Relaxed structures: V2Si2O7

In V2Si2O7, one Si atom in 6 was replaced by B, Ga or In. All runs used one cell of 33 atoms, in which the atoms and the lattice relaxed.

V2Si2O7 (C2/m), spin-polarized, relaxed in r2SCAN:
{"group": "C2/m", "cell": {"a": 6.277, "b": 8.331, "c": 4.61, "beta": 101.95}, "sites": [["O", "2a", 0, 0, 0], ["O", "4i", 0.1022, 0.5, 0.7721], ["O", "8j", 0.24, 0.1616, 0.7078], ["Si", "4i", 0.2295, 0, 0.9049], ["V", "4h", 0, 0.3133, 0.5]]}

V2Si2O7 (C2/m), spin-polarized, relaxed in PBEsol:
{"group": "C2/m", "cell": {"a": 6.192, "b": 8.274, "c": 4.638, "beta": 101.74}, "sites": [["O", "2a", 0, 0, 0], ["O", "4i", 0.0961, 0.5, 0.7727], ["O", "8j", 0.2379, 0.1646, 0.7049], ["Si", "4i", 0.2333, 0, 0.9034], ["V", "4h", 0, 0.3129, 0.5]]}

V2Si2O7 (C2/m), spin-polarized, relaxed in HSE06:
{"group": "C2/m", "cell": {"a": 6.232, "b": 8.373, "c": 4.615, "beta": 101.97}, "sites": [["O", "2a", 0, 0, 0], ["O", "4i", 0.1007, 0.5, 0.7732], ["O", "8j", 0.2388, 0.1608, 0.7062], ["Si", "4i", 0.2303, 0, 0.9031], ["V", "4h", 0, 0.3143, 0.5]]}

V2Si2O7 (C2/m), spin-polarized, relaxed in r2SCAN0:
{"group": "C2/m", "cell": {"a": 6.234, "b": 8.299, "c": 4.596, "beta": 101.95}, "sites": [["O", "2a", 0, 0, 0], ["O", "4i", 0.1023, 0.5, 0.7728], ["O", "8j", 0.2397, 0.1611, 0.7084], ["Si", "4i", 0.2298, 0, 0.9051], ["V", "4h", 0, 0.3134, 0.5]]}

B substituting for Si in V2Si2O7 (C2/m), 1 in 6, spin-polarized, relaxed in r2SCAN:
33
Lattice="-3.3694 -3.5046 -4.7898 5.297 -5.0211 0.021 -5.2429 -1.6313 4.8084" pbc="T T T"
O 0.236 -6.536 -4.415
Si 1.123 -7.592 -3.474
V -0.986 -5.597 -3.267
O 2.654 -7.207 -2.961
O -2.086 -7.214 -2.917
O 0.254 -8.824 -2.754
O -0.391 -3.769 -2.786
O 0.452 -6.541 -2.018
O -2.376 -4.829 -1.87
O 2.303 -4.879 -1.822
V -0.966 -8.036 -1.497
V -1.684 -2.999 -1.517
B 1.44 -5.831 -1.052
Si -3.333 -5.853 -1.029
O 2.319 -6.849 -0.392
O -2.359 -6.96 -0.323
O 0.613 -5.167 -0.128
O 5.018 -5.009 0.041
O -4.145 -5.064 0.068
O -0.986 -3.18 0.329
O -0.356 -8.138 0.386
Si -0.031 -4.322 1.043
Si -4.779 -4.194 1.273
V -2.316 -2.114 1.424
V -1.65 -7.184 1.521
O -0.968 -5.365 1.915
O -3.318 -3.725 1.903
O -5.614 -3.105 2.782
O -1.132 -3.014 2.858
O -3.655 -1.319 2.939
V -2.295 -4.668 3.278
Si -4.557 -2.35 3.811
O -3.637 -3.488 4.514

B substituting for Si in V2Si2O7 (C2/m), 1 in 6, spin-polarized, relaxed in PBEsol:
33
Lattice="-3.379 -3.4904 -4.7701 5.2913 -4.9952 0.0316 -5.2374 -1.6333 4.7804" pbc="T T T"
O 0.208 -6.523 -4.408
Si 1.113 -7.579 -3.481
V -0.992 -5.577 -3.206
O 2.651 -7.199 -2.974
O -2.123 -7.176 -2.889
O 0.227 -8.797 -2.757
O -0.391 -3.773 -2.762
O 0.445 -6.515 -2.008
O -2.365 -4.793 -1.857
O 2.312 -4.856 -1.812
V -0.973 -7.96 -1.476
V -1.723 -2.975 -1.498
Si -3.333 -5.838 -1.033
B 1.442 -5.804 -1.039
O 2.328 -6.823 -0.384
O -2.347 -6.935 -0.302
O 0.607 -5.147 -0.125
O 4.996 -5.012 0.012
O -4.137 -5.045 0.068
O -1.009 -3.154 0.33
O -0.356 -8.091 0.372
Si -0.048 -4.301 1.048
Si -4.794 -4.178 1.27
V -2.317 -2.097 1.439
V -1.689 -7.15 1.533
O -0.991 -5.349 1.923
O -3.321 -3.702 1.909
O -5.62 -3.118 2.739
O -1.148 -3.01 2.838
O -3.614 -1.299 2.924
V -2.296 -4.636 3.282
Si -4.527 -2.363 3.767
O -3.596 -3.485 4.511

Ga substituting for Si in V2Si2O7 (C2/m), 1 in 6, spin-polarized, relaxed in r2SCAN:
33
Lattice="-3.4779 -3.5295 -4.8228 5.4455 -5.0612 0.0408 -5.3908 -1.6641 4.8415" pbc="T T T"
O 0.294 -6.732 -4.475
Si 1.243 -7.853 -3.757
V -1.153 -5.565 -3.232
O 0.312 -8.892 -2.907
O 2.36 -7.128 -2.772
O -2.522 -7.076 -2.646
O -0.195 -6.51 -1.892
O -2.406 -4.804 -1.932
V -1.132 -8.087 -1.401
V -1.751 -2.976 -1.442
Si -3.29 -6.046 -1.218
Ga 1.461 -6.021 -1.236
O -2.387 -7.1 -0.265
O -2.97 -2.166 -0.275
O -8.662 -5.206 0
O -3.907 -5.156 0.014
O 0.996 -5.012 0.158
O -5.781 -3.289 0.346
O -0.971 -3.216 0.379
Si -4.823 -4.405 1.06
Si -0.041 -4.332 1.106
V -1.717 -7.194 1.62
V -2.383 -2.107 1.568
O -5.763 -5.439 1.907
O -0.953 -5.379 1.95
O -3.74 -3.658 2.076
O -2.936 -6.347 2.761
O -3.683 -1.36 2.849
O -6.054 -3.036 2.96
O -1.325 -2.976 2.989
V -2.363 -4.607 3.383
Si -4.571 -2.563 3.594
O -3.665 -3.634 4.5

Ga substituting for Si in V2Si2O7 (C2/m), 1 in 6, spin-polarized, relaxed in PBEsol:
33
Lattice="-3.4774 -3.5169 -4.8056 5.4267 -5.0507 0.0591 -5.3721 -1.6781 4.8257" pbc="T T T"
O 0.254 -6.697 -4.433
Si 1.211 -7.828 -3.719
V -1.138 -5.579 -3.218
O 0.272 -8.867 -2.858
O -0.405 -3.782 -2.922
O 2.353 -7.107 -2.738
O -2.513 -7.055 -2.612
O -2.397 -4.787 -1.919
O -0.205 -6.473 -1.838
V -1.118 -8.073 -1.407
V -1.751 -2.99 -1.449
Si -3.283 -6.041 -1.207
Ga 1.467 -6 -1.204
O -2.936 -2.155 -0.256
O -2.378 -7.096 -0.243
O -8.665 -5.211 -0.004
O -3.906 -5.151 0.025
O 1.044 -4.984 0.199
O -0.368 -8.34 0.387
O -0.981 -3.219 0.367
Si -4.839 -4.403 1.066
Si -0.049 -4.329 1.115
V -1.716 -7.2 1.606
V -2.387 -2.12 1.56
O -0.963 -5.394 1.946
O -3.731 -3.658 2.08
O -2.902 -6.336 2.78
O -3.656 -1.365 2.843
O -6.042 -3.058 2.932
O -1.323 -2.99 2.973
V -2.366 -4.614 3.371
Si -4.559 -2.581 3.573
O -3.637 -3.642 4.496

Ga substituting for Si in V2Si2O7 (C2/m), 1 in 6, spin-polarized, relaxed in HSE06:
33
Lattice="-3.4848 -3.5195 -4.809 5.459 -5.0464 0.0384 -5.4045 -1.6575 4.8283" pbc="T T T"
O 0.314 -6.698 -4.447
Si 1.247 -7.829 -3.747
V -1.159 -5.54 -3.211
O 0.331 -8.854 -2.882
O -0.389 -3.738 -2.896
O 2.395 -7.115 -2.776
O -2.549 -7.048 -2.629
O -0.199 -6.472 -1.863
O -2.42 -4.771 -1.902
V -1.747 -2.95 -1.455
V -1.138 -8.053 -1.386
Si -3.312 -6.027 -1.215
Ga 1.453 -5.997 -1.227
O -2.971 -2.179 -0.312
O -2.401 -7.061 -0.24
O -8.704 -5.198 -0.011
O -3.98 -5.149 0.003
O 1.088 -4.975 0.186
O -0.959 -3.255 0.298
O -0.352 -8.304 0.419
Si -4.844 -4.38 1.071
Si -0.025 -4.333 1.083
V -1.712 -7.192 1.625
V -2.394 -2.08 1.564
O -0.941 -5.422 1.872
O -3.758 -3.642 2.076
O -2.937 -6.358 2.721
O -3.698 -1.347 2.849
O -6.069 -3.026 2.951
O -1.328 -2.988 2.95
V -2.374 -4.598 3.393
Si -4.564 -2.555 3.582
O -3.679 -3.617 4.498

Ga substituting for Si in V2Si2O7 (C2/m), 1 in 6, spin-polarized, relaxed in r2SCAN0:
33
Lattice="-3.4595 -3.5178 -4.807 5.4141 -5.0252 0.0285 -5.3599 -1.6409 4.8109" pbc="T T T"
O 0.305 -6.669 -4.438
Si 1.231 -7.793 -3.738
V -1.152 -5.53 -3.223
O 0.323 -8.818 -2.879
O -0.385 -3.719 -2.885
O 2.382 -7.091 -2.783
O -2.521 -7.032 -2.647
O -0.192 -6.444 -1.864
O -2.413 -4.762 -1.917
V -1.726 -2.955 -1.46
V -1.132 -8.03 -1.408
Si -3.298 -6.009 -1.229
Ga 1.446 -5.975 -1.236
O -2.395 -7.039 -0.264
O -2.959 -2.188 -0.326
O -8.651 -5.17 -0.013
O -3.971 -5.138 -0.021
O 1.104 -4.954 0.175
O -0.936 -3.244 0.287
O -0.348 -8.262 0.413
Si -4.796 -4.36 1.06
Si -0.007 -4.316 1.067
V -2.383 -2.069 1.547
V -1.692 -7.157 1.591
O -0.919 -5.399 1.851
O -3.703 -3.638 2.042
O -2.926 -6.33 2.681
O -3.683 -1.34 2.839
O -6.02 -3.004 2.94
O -1.317 -2.974 2.929
V -2.363 -4.58 3.37
Si -4.546 -2.523 3.587
O -3.665 -3.591 4.473

In substituting for Si in V2Si2O7 (C2/m), 1 in 6, spin-polarized, relaxed in r2SCAN:
33
Lattice="-3.5141 -3.546 -4.8452 5.6754 -5.0764 -0.0942 -5.6216 -1.5429 4.8996" pbc="T T T"
Si 1.631 -7.985 -4.055
V -1.375 -5.452 -3.259
O -4.974 -3.999 -3.222
O 2.571 -7.173 -2.948
O -0.34 -3.78 -2.924
O -2.695 -6.979 -2.622
O -0.373 -6.657 -2.204
O -2.492 -4.722 -1.862
V -1.354 -8.044 -1.377
In 1.381 -6.059 -1.4
V -1.76 -2.906 -1.42
Si -3.445 -5.941 -1.183
O -2.474 -6.953 -0.242
O -3.027 -2.212 -0.243
O -4.937 -8.497 0.044
O -8.506 -5.101 0.03
O -4.115 -5.059 0.039
O 1.008 -4.922 0.171
O -0.304 -8.232 0.308
O -0.985 -3.143 0.379
Si -5.03 -4.299 1.096
Si -0.06 -4.256 1.1
V -2.405 -2.046 1.541
V -1.726 -7.088 1.616
O -0.967 -5.296 1.942
O -3.934 -3.547 2.12
O -2.995 -6.198 2.65
O -3.751 -1.252 2.806
O -1.428 -2.872 3.022
O -6.212 -2.867 3.083
V -2.384 -4.546 3.356
Si -4.605 -2.512 3.553
O -3.732 -3.604 4.513

In substituting for Si in V2Si2O7 (C2/m), 1 in 6, spin-polarized, relaxed in PBEsol:
33
Lattice="-3.5297 -3.5263 -4.8179 5.7357 -5.0313 -0.1314 -5.6826 -1.4942 4.8687" pbc="T T T"
Si 1.727 -7.955 -4.113
O -4.898 -4.044 -3.259
V -1.444 -5.381 -3.24
O 2.605 -7.11 -2.959
O -0.353 -3.75 -2.87
O -2.752 -6.901 -2.611
O -0.425 -6.619 -2.25
O -2.518 -4.647 -1.822
V -1.769 -2.839 -1.468
V -1.423 -7.955 -1.371
In 1.332 -6.01 -1.43
Si -3.509 -5.87 -1.184
O -2.5 -6.846 -0.226
O -3.017 -2.098 -0.244
O -4.862 -8.424 -0.079
O -4.215 -4.998 0.026
O -8.412 -5.01 0.056
O 1.017 -4.863 0.154
O -0.318 -8.097 0.285
O -1.034 -3.119 0.319
Si -5.108 -4.228 1.097
Si -0.095 -4.215 1.058
V -2.452 -2.016 1.494
V -1.734 -7.06 1.597
O -1.016 -5.267 1.878
O -3.964 -3.492 2.098
O -2.984 -6.141 2.691
O -3.725 -1.199 2.755
O -1.468 -2.842 2.964
O -6.21 -2.771 3.117
V -2.431 -4.507 3.302
Si -4.595 -2.465 3.52
O -3.706 -3.574 4.479
